Magnetic moments of RbGaCrO4 (Imm2)

The starting structure is that of CsAlTiO4 (Imm2), with Ti replaced by Cr, Al replaced by Ga, and Cs replaced by Rb.

VASP relaxed the atoms and the lattice in PBE+U, with PBE PAW potentials (O, Cr_pv, Ga_d, Rb_sv), a 520 eV cutoff, Gaussian smearing of 0.05 eV, U = 3.7 eV on Cr d and 5×5×5 k-points along the computed cell's own vectors. r2SCAN was run once at that geometry, with no U, from the same starting spins. Its potential for Cr has the 3p shell in the core. The spins are collinear and spin–orbit coupling is left out, so no moment has an orbital part. An atom's moment is the part within a sphere round it, so the atoms' moments needn't add up to the cell's. In a test, such moments on V to Ni lay typically 0.2 to 0.4 μB from measured ordered moments. In a test, a search of spin orders like the one below ended with antiparallel spins for three in four known antiferromagnets, and with parallel ones for seven in eight ferromagnets.

Computing times, on virtual CPUs of a shared Intel Xeon server
Method | k-points | Work | Runs | Total CPU time
PBE+U (VASP) | 5×5×5 | 1 cell of 14 atoms, relaxed | 6 | 3.9 h
r2SCAN (VASP) | 5×5×5 | 1 cell of 14 atoms, fixed geometry | 1 | 44 min
A total includes any relaxation, mostly from another method's geometry, and further runs for band edges, spin states, other properties or references, whose cells and meshes can differ.

A machine-learned potential finds that the relaxed structure, once disturbed, distorts and gains about 12 meV per atom or more. The PBE+U formation energy is against the pure elements, each relaxed by the same method but with no U on Cr. It includes the fitted corrections of Wang et al. (2021) that the Materials Project uses: −0.687 eV for each O and −1.999 eV for each Cr. In a test on known compounds, such values lay typically 0.05 eV per atom from measured enthalpies, and over 0.18 in one case of ten. It doesn't show whether the crystal is stable against other compounds.

Net spin moment of the 14-atom cell: PBE+U gives 4.00 μB, r2SCAN gives 4.00 μB
Formation energy: PBE+U gives −2.089 eV/atom
Volume: PBE+U gives 18.09 Å³ per atom

In PBE+U the state given has parallel spins, and a gap at the computed k-points. Its spins started with sizes of 4 μB on Cr. The crystal was first relaxed from a start with parallel spins, and two other patterns of signs were then tried at that geometry. The first state is the one given. The nearest other had antiparallel spins that cancel, and lay within 1 meV per atom of Cr of it, above or below. So small a difference leaves the true order open. The relaxation kept the symmetry of the atoms and their starting spins. Any distortions of under 0.02 Å were then averaged out.

The crystal is orthorhombic, Imm2 (No. 44), with a = 5.775 Å, b = 8.888 Å, c = 9.867 Å. These and the sites are of the conventional cell, and the computed one has 14 atoms.

Element | Site | Position | Spin moment in PBE+U (μB) | Spin moment in r2SCAN (μB)
O | 8e | 0.2468, 0.2255, 0.2332 | −0.02 | 0.00
O | 4d | 0, 0.1762, 0.4853 | −0.02 | 0.01
O | 2b | 0, 1/2, 0.3954 | 0.01 | 0.01
O | 2a | 0, 0, 0.7375 | −0.02 | 0.02
Cr | 4d | 0, 0.1877, 0.6644 | 2.00 | 1.89
Ga | 4d | 0, 0.3052, 0.3349 | 0.02 | 0.03
Rb | 2b | 1/2, 0, 0.4097 | 0.00 | 0.00
Rb | 2a | 0, 0, 0.0551 | 0.00 | 0.00